Relaxed structures: WSiC2

In WSiC2, one C atom in 16 (next to 3 Si and 1 W) was replaced by B or N. All runs used one cell of 32 atoms, in which the atoms and the lattice relaxed.

B substituting for C (next to 3 Si and 1 W) in WSiC2 (P3m1), 1 in 16, relaxed in PBE (Quantum ESPRESSO):
{"group": "P3m1", "cell": {"a": 6.291, "c": 11.047}, "sites": [["B", "1a", 0, 0, 0.7431], ["C", "1b", "1/3", "2/3", 0.2745], ["C", "1c", "2/3", "1/3", 0.0242], ["C", "1c", "2/3", "1/3", 0.4991], ["C", "3d", 0.1673, 0.3347, 0.5017], ["C", "3d", 0.1757, 0.3514, 0.9993], ["C", "3d", 0.3207, 0.1603, 0.2743], ["C", "3d", 0.5003, 0.0006, 0.7305], ["Si", "1b", "1/3", "2/3", 0.4473], ["Si", "1c", "2/3", "1/3", 0.6777], ["Si", "3d", 0.1685, 0.337, 0.6775], ["Si", "3d", 0.3309, 0.1654, 0.4482], ["W", "1a", 0, 0, 0.9346], ["W", "1c", "2/3", "1/3", 0.2022], ["W", "3d", 0.1693, 0.3387, 0.1832], ["W", "3d", 0.5097, 0.0193, 0.9204]]}

N substituting for C (next to 3 Si and 1 W) in WSiC2 (P3m1), 1 in 16, relaxed in PBE (Quantum ESPRESSO):
{"group": "P3m1", "cell": {"a": 6.182, "c": 11.216}, "sites": [["C", "1b", "1/3", "2/3", 0.2866], ["C", "1c", "2/3", "1/3", 0.0122], ["C", "1c", "2/3", "1/3", 0.5012], ["C", "3d", 0.161, 0.322, 0.008], ["C", "3d", 0.1653, 0.3306, 0.5051], ["C", "3d", 0.3262, 0.1631, 0.277], ["C", "3d", 0.5007, 0.0014, 0.7299], ["N", "1a", 0, 0, 0.7215], ["Si", "1b", "1/3", "2/3", 0.4529], ["Si", "1c", "2/3", "1/3", 0.6744], ["Si", "3d", 0.1682, 0.3364, 0.6747], ["Si", "3d", 0.3328, 0.1664, 0.447], ["W", "1a", 0, 0, 0.9157], ["W", "1c", "2/3", "1/3", 0.1904], ["W", "3d", 0.173, 0.346, 0.1872], ["W", "3d", 0.5003, 0.0007, 0.9222]]}
